Magnetic moments of EuFe2Ga9 (P6/mmm)

The starting structure is that of BaFe2Al9 (P6/mmm), with Ba replaced by Eu, and Al replaced by Ga.

Method
VASP relaxed the atoms and the lattice in PBE+U, with PBE PAW potentials (Fe_pv, Ga_d, Eu), a 520 eV cutoff, Gaussian smearing of 0.1 eV, U = 6 eV on Eu f and 4×4×7 k-points along the computed cell's own vectors. The spins are collinear and spin–orbit coupling is left out, so no moment has an orbital part. An atom's moment is the part within a sphere round it, so the atoms' moments needn't add up to the cell's. In a test, a search of spin orders like the one below ended with antiparallel spins for three in four known antiferromagnets, and with parallel ones for seven in eight ferromagnets.

Computing times, on virtual CPUs of a shared Intel Xeon server
Method | k-points | Work | Runs | Total CPU time
PBE+U (VASP) | 4×4×7 | 1 cell of 12 atoms, relaxed | 5 | 13 h
A total includes any relaxation, mostly from another method's geometry, and further runs for band edges, spin states, other properties or references, whose cells and meshes can differ.

The PBE+U formation energy is against the pure elements, each relaxed by the same method, and has no fitted corrections. In a test on known compounds, such values lay typically 0.05 eV per atom from measured enthalpies, and over 0.18 in one case of ten. It doesn't show whether the crystal is stable against other compounds.

Results
Property | Method and value
Net spin moment of the 12-atom cell | PBE+U gives 6.94 μB
Formation energy | PBE+U gives −0.256 eV/atom
Volume | PBE+U gives 17.76 Å³ per atom

In PBE+U the state given has parallel spins, and no gap or one of under 0.1 eV. Its spins started with sizes of 3 μB on Fe and 7 μB on Eu. The crystal was first relaxed from a start with the spin of Eu opposed to those of the 3d metals, and two other patterns of signs were then tried at that geometry. The first state is the one given. The nearest other had antiparallel spins that cancel, and lay within 1 meV per atom of Eu of it, above or below. So small a difference leaves the true order open. The relaxation kept the symmetry of the atoms and their starting spins. Any distortions of under 0.02 Å were then averaged out.

Structure
The crystal is hexagonal (P6/mmm). Its 12-atom cell in extended XYZ format, in Å:
12
Lattice="8.0055 0 0 -4.0027 6.9329 0 0 0 3.8404" pbc="T T T"
Fe 4.003 2.311 0
Fe 0 4.622 0
Ga 4.003 0 0
Ga 2.001 3.466 0
Ga -2.001 3.466 0
Ga 0 2.894 1.92
Ga 5.499 1.447 1.92
Ga 2.506 1.447 1.92
Ga 1.496 5.486 1.92
Ga -1.496 5.486 1.92
Ga 4.003 4.039 1.92
Eu 0 0 0

Spin moments in μB, in the same order of atoms:
PBE+U: −0.08 −0.08 0.00 0.00 0.00 0.00 0.00 0.00 0.00 0.00 0.00 6.74